InGaS2 (C2/c)

This crystal was built from InAlS2 (P-1) by replacing Al by Ga.

We optimised the atoms and lattice with plane-wave PBEsol in our DFT code, keeping the symmetry. We then ran G0W0@r2SCAN (VASP) on the result. For comparison we relaxed it with the machine-learned potential PET-OMat-S+D3(BJ) and r2SCAN (our DFT code).

Computing times, on virtual CPUs of a shared AMD EPYC server
Method | k-points | One run
PBEsol (our DFT code) | 6×5×5 | 37 s on 1 CPU
r2SCAN (our DFT code) | 6×5×5 | 32 s on 1 CPU
TASK (GPAW) | 6×5×5 | not given
HSE06 (VASP) | 3×3×3 | not given
G0W0@r2SCAN (VASP) | 4×4×4 | not given
evGW0@PBEsol (VASP) | 3×2×2 | not given
PET-OMat-S+D3(BJ) | n/a | under 1 s on 1 CPU
One run is the wall time to compute the 8-atom cell from scratch, at fixed geometry with those k-points, plus any analysis of its bands, orbitals and charges, which differs between methods.

The G0W0@r2SCAN gap is rough, as its basis and k-mesh aren't fully converged. The formation energy's elemental references include the S8 molecule.

Property | PBEsol | G0W0@r2SCAN | PET-OMat-S+D3(BJ) | r2SCAN
Band gap (eV) | 0.35 | 1.04 | n/a | 0.89
Formation energy (eV/atom) | −0.557 | n/a | −0.637 | −0.687
Volume per atom (Å³) | 23.27 | n/a | 23.13 | 24.85
Bulk modulus (GPa) | 23 | n/a | 24 | 22
Harmonic-mean electron mass (m_e) | 0.299 | n/a | n/a | 0.296
Harmonic-mean hole mass (m_e) | 0.47 | n/a | n/a | 0.63
Long-wavelength refractive index | n/a | n/a | n/a | 2.89
Shear modulus (GPa) | 11 | n/a | 14 | 10

In PBEsol the gap is indirect; the valence edge is mainly S p and In s; the conduction edge is mainly In p. The self-consistent evGW0@PBEsol in the program VASP gives a band gap of 1.01 eV. The hybrid MN12-SX in the program VASP has no result, as it failed a test of convergence.

At 0 K, PBEsol finds a vibration that is very soft or unstable.

{"space_group": "C2/c (No. 15)", "abc_angstrom": [9.792, 7.957, 5.984], "angles": [90, 127.02, 90], "sites": [["Ga", "4e", 0, 0.0115, 0.25], ["S", "8f", 0.1564, 0.1556, 0.1439], ["In", "4e", 0, 0.559, 0.25]]}

Ga has 4 S at 2.29 to 2.31 Å.